Computed properties of IrNiCuAl (F-43m)

This crystal was modelled from IrPtCuAl (F-43m) by replacing Pt by Ni.

How was it computed?
Structure relaxed by r2SCAN in our DFT code. Relaxed separately: PBEsol (our DFT code).

Computing times, on virtual CPUs of a shared AMD EPYC server
Method | k-points | One run
r2SCAN (our DFT code) | 11×11×11 | 21 s on 1 CPU
PBEsol (our DFT code) | 11×11×11 | 19 s on 1 CPU
SCAN (VASP) | 11×11×11 | not given
HSE06 (our DFT code) | 9×9×9 | 34 s on 4 CPUs
HSEsol (our DFT code) | 9×9×9 | 29 s on 4 CPUs
RPA@r2SCAN (VASP) | n/a | not given
PBEsol+DMFT (w2dynamics) | 18×18×18 | not given
One run is the wall time to compute the 4-atom cell from scratch, at fixed geometry with those k-points, plus any analysis of its bands, orbitals and charges, which differs between methods. The RPA's time for a cell covers about twenty starts of its program, on the primitive cell and several k-meshes, which count as one run. DMFT's k-points and times are for primitive cells, which can have fewer atoms, and one run covers its bands and all the iterations of its loop.

The properties listed below are for a state with no moment on Ni. The plasma energy is the unscreened one, from the bands' slopes on the Fermi surface, which was sampled on a fine grid of its own, and not on the k-mesh. It is not the plasmon's energy, which is shifted by transitions between bands. Among metals that have been measured, Drude fits to optical data mostly come within 10% of such values for simple and noble metals. They are up to about 40% lower for transition metals and their compounds, and lower still for strongly correlated ones. Spin-orbit coupling can matter with Ir: in tests on metals with 5d elements, it lowered the plasma energy by 5% typically and 17% at most. The resistivity is only the part that phonons cause in a perfect, ordered crystal, by the Boltzmann equation with harmonic phonons and no thermal expansion. In tests, half of 74 compounds measured 1.1 to 2 times r2SCAN's value, or 1.2 to 2.1 times PBEsol's, in part from their defects. A quarter measured more, carbides often several times as much, and a few about a third less than was computed. Spin-orbit coupling is left out, and can matter with Ir: in tests with Ta, W, Re, Ir and Pt, leaving it out put the resistivity 4 to 36% low.

Where are the atoms?
The crystal is cubic, F-43m (No. 216), with a = 5.824 Å. Its sites are Al 4d (1/4, 1/4, 3/4); Cu 4c (1/4, 1/4, 1/4); Ir 4a (0, 0, 0); Ni 4b (0, 0, 1/2).

What is known of its stability?
At 0 K, r2SCAN finds no imaginary vibration in a supercell of 256 atoms. The RPA's numerical error is about 5 meV per atom in a crystal with a clear gap and 15 in one without, or at times three times that, so it doesn't resolve smaller differences. Its formation energies count from magnetic elements whose own energies can be 0.1 to 0.2 eV per atom off. In RPA@r2SCAN (VASP), at the r2SCAN geometry, this crystal's formation energy from the elements is −0.392 eV/atom.

What does the calculation predict?
Property | Method and value
Formation energy (eV/atom) | r2SCAN gives −0.414, PBEsol gives −0.377
Volume per atom (Å³) | r2SCAN gives 12.34, PBEsol gives 12.27
Resistivity from phonons at 300 K (mean over directions), in μΩ cm | r2SCAN gives 7.00, PBEsol gives 7.75
Drude plasma energy (mean over directions), in eV | r2SCAN gives 5.20, PBEsol gives 4.99

It has no band gap in r2SCAN, and the states at the Fermi level are mainly Ni d and Ir d. It has none in HSE06 or HSEsol either. Dynamical mean-field theory (PBEsol+DMFT in w2dynamics; U = 8.5 eV and J = 0.93 eV on Ni d) describes the paramagnet at 600 K. Such results depend on U and J. The paramagnet is a Fermi liquid. It has a mass enhancement of 1.3 and no large unscreened d moment.